Relaxed structures: Pt2Ni2GeSi3

In Pt2Ni2GeSi3, every Ni atom was replaced by Co, Ru or Pd. Each began in the structure of Pt2Ni2GeSi3, and the atoms and the lattice relaxed within its symmetry.

Pt2Ni2GeSi3 (Pm), relaxed in PBE (VASP):
{"group": "Pm", "cell": {"a": 5.449, "b": 3.507, "c": 5.936, "beta": 90.37}, "sites": [["Ge", "1a", 0.6745, 0, 0.9372], ["Ni", "1a", 0.0083, 0, 0.2054], ["Ni", "1a", 0.4994, 0, 0.3032], ["Pt", "1b", 0.0096, 0.5, 0.8126], ["Pt", "1b", 0.4998, 0.5, 0.6678], ["Si", "1a", 0.1799, 0, 0.5643], ["Si", "1b", 0.3078, 0.5, 0.1111], ["Si", "1b", 0.8207, 0.5, 0.3985]]}

Pt2Ni2GeSi3 (Pm), relaxed in MS2 (VASP):
{"group": "Pm", "cell": {"a": 5.378, "b": 3.48, "c": 5.82, "beta": 90.29}, "sites": [["Ge", "1a", 0.6736, 0, 0.9367], ["Ni", "1a", 0.0106, 0, 0.2002], ["Ni", "1a", 0.5019, 0, 0.3063], ["Pt", "1b", 0.0066, 0.5, 0.8148], ["Pt", "1b", 0.4977, 0.5, 0.6686], ["Si", "1a", 0.1777, 0, 0.5651], ["Si", "1b", 0.3107, 0.5, 0.1128], ["Si", "1b", 0.8212, 0.5, 0.3954]]}

Pt2Ni2GeSi3 (Pm), relaxed in WC (SIESTA):
{"group": "Pm", "cell": {"a": 5.407, "b": 3.485, "c": 5.886, "beta": 90.34}, "sites": [["Ge", "1a", 0.6719, 0, 0.9374], ["Ni", "1a", 0.01, 0, 0.2031], ["Ni", "1a", 0.5019, 0, 0.3054], ["Pt", "1b", 0.0079, 0.5, 0.8144], ["Pt", "1b", 0.498, 0.5, 0.6665], ["Si", "1a", 0.1772, 0, 0.5639], ["Si", "1b", 0.3105, 0.5, 0.1129], ["Si", "1b", 0.8226, 0.5, 0.3964]]}

Pt2Co2GeSi3 (Pm), relaxed in PBE (VASP):
{"group": "Pm", "cell": {"a": 5.344, "b": 3.434, "c": 6.046, "beta": 90.64}, "sites": [["Co", "1a", 0.0055, 0, 0.2107], ["Co", "1a", 0.5001, 0, 0.2974], ["Ge", "1a", 0.6748, 0, 0.9437], ["Pt", "1b", 0.0127, 0.5, 0.8093], ["Pt", "1b", 0.5041, 0.5, 0.6709], ["Si", "1a", 0.182, 0, 0.5565], ["Si", "1b", 0.3035, 0.5, 0.1154], ["Si", "1b", 0.8173, 0.5, 0.396]]}

Pt2Co2GeSi3 (Pm), relaxed in WC (SIESTA):
{"group": "Pm", "cell": {"a": 5.321, "b": 3.404, "c": 6.01, "beta": 90.6}, "sites": [["Co", "1a", 0.0069, 0, 0.2084], ["Co", "1a", 0.5016, 0, 0.2998], ["Ge", "1a", 0.6732, 0, 0.9448], ["Pt", "1b", 0.0114, 0.5, 0.8102], ["Pt", "1b", 0.5026, 0.5, 0.6705], ["Si", "1a", 0.1796, 0, 0.5556], ["Si", "1b", 0.3062, 0.5, 0.1154], ["Si", "1b", 0.8186, 0.5, 0.3953]]}

Pt2Ru2GeSi3 (Pm), relaxed in WC (SIESTA):
{"group": "Pm", "cell": {"a": 5.698, "b": 3.18, "c": 6.407, "beta": 90.19}, "sites": [["Ge", "1a", 0.6794, 0, 0.9499], ["Pt", "1b", 0.011, 0.5, 0.7951], ["Pt", "1b", 0.4988, 0.5, 0.6904], ["Ru", "1a", 0.0066, 0, 0.2034], ["Ru", "1a", 0.5024, 0, 0.3055], ["Si", "1a", 0.1812, 0, 0.5501], ["Si", "1b", 0.3083, 0.5, 0.0751], ["Si", "1b", 0.8122, 0.5, 0.4304]]}

Pt2Pd2GeSi3 (Pm), relaxed in PBE (VASP):
{"group": "Pm", "cell": {"a": 5.691, "b": 3.589, "c": 6.119, "beta": 90.07}, "sites": [["Ge", "1a", 0.6803, 0, 0.0812], ["Pd", "1a", 0.0036, 0, 0.795], ["Pd", "1a", 0.4966, 0, 0.6947], ["Pt", "1b", 0.0079, 0.5, 0.1927], ["Pt", "1b", 0.4937, 0.5, 0.3219], ["Si", "1a", 0.1825, 0, 0.4186], ["Si", "1b", 0.3169, 0.5, 0.9202], ["Si", "1b", 0.8186, 0.5, 0.5757]]}

Pt2Pd2GeSi3 (Pm), relaxed in MS2 (VASP):
{"group": "Pm", "cell": {"a": 5.598, "b": 3.569, "c": 6.019, "beta": 90.09}, "sites": [["Ge", "1a", 0.6785, 0, 0.0824], ["Pd", "1a", 0.0058, 0, 0.7992], ["Pd", "1a", 0.4996, 0, 0.6921], ["Pt", "1b", 0.0043, 0.5, 0.1907], ["Pt", "1b", 0.4918, 0.5, 0.3218], ["Si", "1a", 0.1803, 0, 0.4175], ["Si", "1b", 0.319, 0.5, 0.9186], ["Si", "1b", 0.8207, 0.5, 0.5778]]}

Pt2Pd2GeSi3 (Pm), relaxed in WC (SIESTA):
{"group": "Pm", "cell": {"a": 5.649, "b": 3.556, "c": 6.081, "beta": 90.09}, "sites": [["Ge", "1a", 0.6779, 0, 0.08], ["Pd", "1a", 0.0065, 0, 0.7983], ["Pd", "1a", 0.4994, 0, 0.6919], ["Pt", "1b", 0.0058, 0.5, 0.1913], ["Pt", "1b", 0.4915, 0.5, 0.323], ["Si", "1a", 0.1802, 0, 0.4195], ["Si", "1b", 0.3185, 0.5, 0.919], ["Si", "1b", 0.8202, 0.5, 0.577]]}

Pt2Pd2GeSi3 (Pm), held on the lattice of Pt2Ni2GeSi3, relaxed in PBE (VASP):
{"group": "Pm", "cell": {"a": 5.448, "b": 3.507, "c": 5.936, "beta": 90.37}, "sites": [["Ge", "1a", 0.6718, 0, 0.9205], ["Pd", "1a", 0.0107, 0, 0.1971], ["Pd", "1a", 0.5055, 0, 0.3113], ["Pt", "1b", 0.4887, 0.5, 0.6764], ["Pt", "1b", 0.9999, 0.5, 0.8114], ["Si", "1a", 0.1742, 0, 0.5802], ["Si", "1b", 0.3238, 0.5, 0.0826], ["Si", "1b", 0.8255, 0.5, 0.4206]]}

Pt2Pd2GeSi3 (Pm), held on the lattice of Pt2Ni2GeSi3, relaxed in WC (SIESTA):
{"group": "Pm", "cell": {"a": 5.41, "b": 3.484, "c": 5.885, "beta": 90.33}, "sites": [["Ge", "1a", 0.6696, 0, 0.9207], ["Pd", "1a", 0.0128, 0, 0.1947], ["Pd", "1a", 0.5073, 0, 0.3135], ["Pt", "1b", 0.4869, 0.5, 0.6749], ["Pt", "1b", 0.9984, 0.5, 0.8129], ["Si", "1a", 0.1718, 0, 0.5801], ["Si", "1b", 0.3257, 0.5, 0.0841], ["Si", "1b", 0.8274, 0.5, 0.419]]}
